Relaxed structures: Sc3Se

In Sc3Se, a fraction x of the Se atoms was replaced by Te. Every composition used one cell of 8 atoms with 2 of these sites, and the atoms and the lattice relaxed.

Sc3Se (Cmcm), relaxed in r2SCAN (our DFT code):
{"group": "Cmcm", "cell": {"a": 3.613, "b": 11.024, "c": 8.555}, "sites": [["Sc", "4c", 0, 0.065, 0.75], ["Sc", "8f", 0, 0.3623, 0.5447], ["Se", "4c", 0, 0.2395, 0.25]]}

Sc3Se (Cmcm), relaxed in PBEsol (our DFT code):
{"group": "Cmcm", "cell": {"a": 3.566, "b": 10.884, "c": 8.45}, "sites": [["Sc", "4c", 0, 0.0638, 0.75], ["Sc", "8f", 0, 0.363, 0.5444], ["Se", "4c", 0, 0.2401, 0.25]]}

Sc3Se (Cmcm), relaxed in TM (VASP):
{"group": "Cmcm", "cell": {"a": 3.589, "b": 10.964, "c": 8.532}, "sites": [["Sc", "4c", 0, 0.0644, 0.75], ["Sc", "8f", 0, 0.3629, 0.5449], ["Se", "4c", 0, 0.2398, 0.25]]}

Sc3Se (Cmcm), relaxed in HSE06 (our DFT code):
{"group": "Cmcm", "cell": {"a": 3.602, "b": 11.101, "c": 8.535}, "sites": [["Sc", "4c", 0, 0.0671, 0.75], ["Sc", "8f", 0, 0.3615, 0.546], ["Se", "4c", 0, 0.2406, 0.25]]}

Sc3Se (Cmcm), relaxed in HISS+SOC (our DFT code):
{"group": "Cmcm", "cell": {"a": 3.603, "b": 11.106, "c": 8.544}, "sites": [["Sc", "4c", 0, 0.0682, 0.75], ["Sc", "8f", 0, 0.3607, 0.5464], ["Se", "4c", 0, 0.2399, 0.25]]}

Sc3Se (Cmcm), relaxed in AM05 (SIESTA):
{"group": "Cmcm", "cell": {"a": 3.563, "b": 10.902, "c": 8.514}, "sites": [["Sc", "4c", 0, 0.0632, 0.75], ["Sc", "8f", 0, 0.3636, 0.5433], ["Se", "4c", 0, 0.2389, 0.25]]}

Sc6TeSe (Amm2), relaxed in PBEsol (our DFT code):
{"group": "Amm2", "cell": {"a": 8.666, "b": 3.628, "c": 11.017}, "sites": [["Sc", "2a", 0, 0, 0.9369], ["Sc", "2b", 0.5, 0, 0.0529], ["Sc", "4c", 0.2004, 0, 0.6375], ["Sc", "4c", 0.2809, 0, 0.367], ["Se", "2a", 0, 0, 0.2391], ["Te", "2b", 0.5, 0, 0.7621]]}

Sc6TeSe (Amm2), relaxed in TM (VASP):
{"group": "Amm2", "cell": {"a": 8.739, "b": 3.643, "c": 11.095}, "sites": [["Sc", "2a", 0, 0, 0.9371], ["Sc", "2b", 0.5, 0, 0.0528], ["Sc", "4c", 0.201, 0, 0.6377], ["Sc", "4c", 0.2817, 0, 0.3668], ["Se", "2a", 0, 0, 0.2391], ["Te", "2b", 0.5, 0, 0.762]]}

Sc6TeSe (Amm2), relaxed in HSE06 (our DFT code):
{"group": "Amm2", "cell": {"a": 8.737, "b": 3.671, "c": 11.21}, "sites": [["Sc", "2a", 0, 0, 0.9344], ["Sc", "2b", 0.5, 0, 0.0557], ["Sc", "4c", 0.1995, 0, 0.6389], ["Sc", "4c", 0.2828, 0, 0.3659], ["Se", "2a", 0, 0, 0.2387], ["Te", "2b", 0.5, 0, 0.7615]]}

Sc6TeSe (Amm2), relaxed in HISS+SOC (our DFT code):
{"group": "Amm2", "cell": {"a": 8.738, "b": 3.676, "c": 11.209}, "sites": [["Sc", "2a", 0, 0, 0.9335], ["Sc", "2b", 0.5, 0, 0.0567], ["Sc", "4c", 0.1993, 0, 0.6401], ["Sc", "4c", 0.2828, 0, 0.3653], ["Se", "2a", 0, 0, 0.2367], ["Te", "2b", 0.5, 0, 0.7623]]}

Sc6TeSe (Amm2), relaxed in AM05 (SIESTA):
{"group": "Amm2", "cell": {"a": 8.715, "b": 3.625, "c": 11.057}, "sites": [["Sc", "2a", 0, 0, 0.9374], ["Sc", "2b", 0.5, 0, 0.0526], ["Sc", "4c", 0.2013, 0, 0.637], ["Sc", "4c", 0.2807, 0, 0.3676], ["Se", "2a", 0, 0, 0.2384], ["Te", "2b", 0.5, 0, 0.7625]]}

Sc3Te (Cmcm), relaxed in r2SCAN (our DFT code):
{"group": "Cmcm", "cell": {"a": 3.743, "b": 11.321, "c": 8.952}, "sites": [["Sc", "4c", 0, 0.0542, 0.75], ["Sc", "8f", 0, 0.3665, 0.5375], ["Te", "4c", 0, 0.2372, 0.25]]}

Sc3Te (Cmcm), relaxed in PBEsol (our DFT code):
{"group": "Cmcm", "cell": {"a": 3.677, "b": 11.162, "c": 8.891}, "sites": [["Sc", "4c", 0, 0.0528, 0.75], ["Sc", "8f", 0, 0.3669, 0.5363], ["Te", "4c", 0, 0.2372, 0.25]]}

Sc3Te (Cmcm), relaxed in HISS+SOC (our DFT code):
{"group": "Cmcm", "cell": {"a": 3.724, "b": 11.374, "c": 8.938}, "sites": [["Sc", "4c", 0, 0.0557, 0.75], ["Sc", "8f", 0, 0.3655, 0.5382], ["Te", "4c", 0, 0.2378, 0.25]]}

Sc3Te (Cmcm), relaxed in AM05 (SIESTA):
{"group": "Cmcm", "cell": {"a": 3.673, "b": 11.213, "c": 8.933}, "sites": [["Sc", "4c", 0, 0.0525, 0.75], ["Sc", "8f", 0, 0.3675, 0.5359], ["Te", "4c", 0, 0.2368, 0.25]]}
